Relaxed structures: LiAlSn2P4

In LiAlSn2P4 at 3 GPa, every P atom was replaced by As or Sb. Each began in the structure of LiAlSn2P4, and the atoms and the lattice relaxed at 3 GPa within its symmetry.

LiAlSn2P4 (I-4), at 3 GPa, relaxed in PBE (VASP):
{"group": "I-4", "cell": {"a": 5.605, "c": 11.356}, "sites": [["Al", "2c", 0, 0.5, 0.25], ["Li", "2a", 0, 0, 0], ["P", "8g", 0.2263, 0.2505, 0.1244], ["Sn", "2b", 0, 0, 0.5], ["Sn", "2d", 0, 0.5, 0.75]]}

LiAlSn2As4 (I-4), at 3 GPa, relaxed in PBE (VASP):
{"group": "I-4", "cell": {"a": 5.808, "c": 11.799}, "sites": [["Al", "2c", 0, 0.5, 0.25], ["As", "8g", 0.2225, 0.2475, 0.1231], ["Li", "2a", 0, 0, 0], ["Sn", "2b", 0, 0, 0.5], ["Sn", "2d", 0, 0.5, 0.75]]}

LiAlSn2Sb4 (I-4), at 3 GPa, relaxed in PBE (VASP):
{"group": "I-4", "cell": {"a": 6.24, "c": 12.66}, "sites": [["Al", "2c", 0, 0.5, 0.25], ["Li", "2a", 0, 0, 0], ["Sb", "8g", 0.2221, 0.2446, 0.1219], ["Sn", "2b", 0, 0, 0.5], ["Sn", "2d", 0, 0.5, 0.75]]}
